Trigonal Cd3Zn4S3Se4 from first principles

Cd3Zn4S3Se4 was modelled from Mg3Pb4S3Se4 (R3m; itself made from PbSe by substitution) by replacing Mg by Cd, then replacing Pb by Zn.

Structure relaxed by r2SCAN in the program VASP. Relaxed separately: PBEsol (VASP) and the machine-learned potential MACE-MPA-0.

Computing times, on virtual CPUs of a shared Intel Xeon server
Method | k-points | One run
r2SCAN (VASP) | 9×9×9 | 7.9 min on 16 CPUs
PBEsol (VASP) | 9×9×9 | 3.1 min on 8 CPUs
MACE-MPA-0 | n/a | under 1 s on 1 CPU
One run is the wall time to compute the 14-atom cell from scratch, at fixed geometry with those k-points, plus any analysis of its bands, orbitals and charges, which differs between methods.

A machine-learned potential finds that this structure, once disturbed, distorts and gains at least 89 meV per atom. In a related crystal, the density of states within 0.4 eV of E_F still moved on a denser k-mesh. The formation energy's elemental references include the S8 molecule. The density of states is a broadened average over interpolated bands, and can be 20% or more from the value at the Fermi level itself.

The crystal is trigonal (R3m). Its primitive cell in fractional coordinates:
a, b, c = 3.792, 3.792, 21.971 Å; α, β, γ = 90°, 94.95°, 120°
Cd 0.9977 0.9989 0.9966
Cd 0.7133 0.8566 0.5699
Cd 0.2823 0.1412 0.4235
S 0.2814 0.6407 0.9221
S 0.9979 0.4989 0.4968
S 0.5659 0.783 0.3489
Se 0.8593 0.9297 0.789
Se 0.4338 0.2169 0.6508
Se 0.1438 0.0719 0.2157
Se 0.7183 0.3591 0.0774
Zn 0.5727 0.2863 0.859
Zn 0.1458 0.5729 0.7186
Zn 0.8574 0.4287 0.2862
Zn 0.4303 0.7152 0.1455

At 0 K, MACE-MPA-0 finds a vibration that is very soft or unstable.

Property | r2SCAN | PBEsol | MACE-MPA-0
Formation energy (eV/atom) | −0.600 | −0.459 | −0.458
Volume per atom (Å³) | 19.44 | 18.92 | 19.96
Density of states within 0.4 eV of E_F (states/eV per atom) | 0.21 | 0.26 | n/a

It has no band gap in r2SCAN, and the states at the Fermi level are mainly Se p.